Relaxed structures: Zr2NO

In Zr2NO, every O atom was replaced by C, S or Se. Each began in the structure of Zr2NO, and the atoms and the lattice relaxed within its symmetry.

Zr2NC (R-3m), held on the lattice of Zr2NO, relaxed in PBEsol (Quantum ESPRESSO):
{"group": "R-3m", "cell": {"a": 3.22, "c": 15.792}, "sites": [["C", "3b", 0, 0, 0.5], ["N", "3a", 0, 0, 0], ["Zr", "6c", 0, 0, 0.2495]]}
